Relaxed structures: Mg2ZnO3

Biaxial strain was applied to Mg2ZnO3 in the (0001) plane. Positive strain is tensile. The atoms and the rest of the lattice relaxed, so that the only stress is the imposed one.

Mg2ZnO3 (P-6m2), -1% biaxial strain in the (0001) plane, relaxed in PBE (VASP):
{"group": "P-6m2", "cell": {"a": 3.479, "c": 13.026}, "sites": [["Mg", "1a", 0, 0, 0], ["Mg", "1d", "1/3", "2/3", 0.5], ["Mg", "2h", "1/3", "2/3", 0.1653], ["O", "1b", 0, 0, 0.5], ["O", "1c", "1/3", "2/3", 0], ["O", "2g", 0, 0, 0.1629], ["O", "2h", "1/3", "2/3", 0.332], ["Zn", "2g", 0, 0, 0.3315]]}

Mg2ZnO3 (P-6m2), -0.5% biaxial strain in the (0001) plane, relaxed in r2SCAN (VASP):
{"group": "P-6m2", "cell": {"a": 3.458, "c": 12.767}, "sites": [["Mg", "1a", 0, 0, 0], ["Mg", "1d", "1/3", "2/3", 0.5], ["Mg", "2h", "1/3", "2/3", 0.1656], ["O", "1b", 0, 0, 0.5], ["O", "1c", "1/3", "2/3", 0], ["O", "2g", 0, 0, 0.1633], ["O", "2h", "1/3", "2/3", 0.3322], ["Zn", "2g", 0, 0, 0.3316]]}

Mg2ZnO3 (P-6m2), -0.5% biaxial strain in the (0001) plane, relaxed in PBE (VASP):
{"group": "P-6m2", "cell": {"a": 3.496, "c": 12.968}, "sites": [["Mg", "1a", 0, 0, 0], ["Mg", "1d", "1/3", "2/3", 0.5], ["Mg", "2h", "1/3", "2/3", 0.1655], ["O", "1b", 0, 0, 0.5], ["O", "1c", "1/3", "2/3", 0], ["O", "2g", 0, 0, 0.1631], ["O", "2h", "1/3", "2/3", 0.3321], ["Zn", "2g", 0, 0, 0.3316]]}

Mg2ZnO3 (P-6m2), +0.5% biaxial strain in the (0001) plane, relaxed in r2SCAN (VASP):
{"group": "P-6m2", "cell": {"a": 3.493, "c": 12.662}, "sites": [["Mg", "1a", 0, 0, 0], ["Mg", "1d", "1/3", "2/3", 0.5], ["Mg", "2h", "1/3", "2/3", 0.1661], ["O", "1b", 0, 0, 0.5], ["O", "1c", "1/3", "2/3", 0], ["O", "2g", 0, 0, 0.1638], ["O", "2h", "1/3", "2/3", 0.3325], ["Zn", "2g", 0, 0, 0.332]]}

Mg2ZnO3 (P-6m2), +0.5% biaxial strain in the (0001) plane, relaxed in PBE (VASP):
{"group": "P-6m2", "cell": {"a": 3.531, "c": 12.856}, "sites": [["Mg", "1a", 0, 0, 0], ["Mg", "1d", "1/3", "2/3", 0.5], ["Mg", "2h", "1/3", "2/3", 0.1659], ["O", "1b", 0, 0, 0.5], ["O", "1c", "1/3", "2/3", 0], ["O", "2g", 0, 0, 0.1634], ["O", "2h", "1/3", "2/3", 0.3323], ["Zn", "2g", 0, 0, 0.3317]]}

Mg2ZnO3 (P-6m2), +1% biaxial strain in the (0001) plane, relaxed in PBE (VASP):
{"group": "P-6m2", "cell": {"a": 3.549, "c": 12.803}, "sites": [["Mg", "1a", 0, 0, 0], ["Mg", "1d", "1/3", "2/3", 0.5], ["Mg", "2h", "1/3", "2/3", 0.1661], ["O", "1b", 0, 0, 0.5], ["O", "1c", "1/3", "2/3", 0], ["O", "2g", 0, 0, 0.1635], ["O", "2h", "1/3", "2/3", 0.3324], ["Zn", "2g", 0, 0, 0.3318]]}

Mg2ZnO3 (P-6m2), +1% biaxial strain in the (0001) plane, other dimensions held, relaxed in r2SCAN (VASP):
{"group": "P-6m2", "cell": {"a": 3.51, "c": 12.714}, "sites": [["Mg", "1a", 0, 0, 0], ["Mg", "1d", "1/3", "2/3", 0.5], ["Mg", "2h", "1/3", "2/3", 0.1662], ["O", "1b", 0, 0, 0.5], ["O", "1c", "1/3", "2/3", 0], ["O", "2g", 0, 0, 0.164], ["O", "2h", "1/3", "2/3", 0.3326], ["Zn", "2g", 0, 0, 0.3322]]}

Mg2ZnO3 (P-6m2), +1% biaxial strain in the (0001) plane, other dimensions held, relaxed in PBE (VASP):
{"group": "P-6m2", "cell": {"a": 3.549, "c": 12.911}, "sites": [["Mg", "1a", 0, 0, 0], ["Mg", "1d", "1/3", "2/3", 0.5], ["Mg", "2h", "1/3", "2/3", 0.1659], ["O", "1b", 0, 0, 0.5], ["O", "1c", "1/3", "2/3", 0], ["O", "2g", 0, 0, 0.1634], ["O", "2h", "1/3", "2/3", 0.3323], ["Zn", "2g", 0, 0, 0.3317]]}
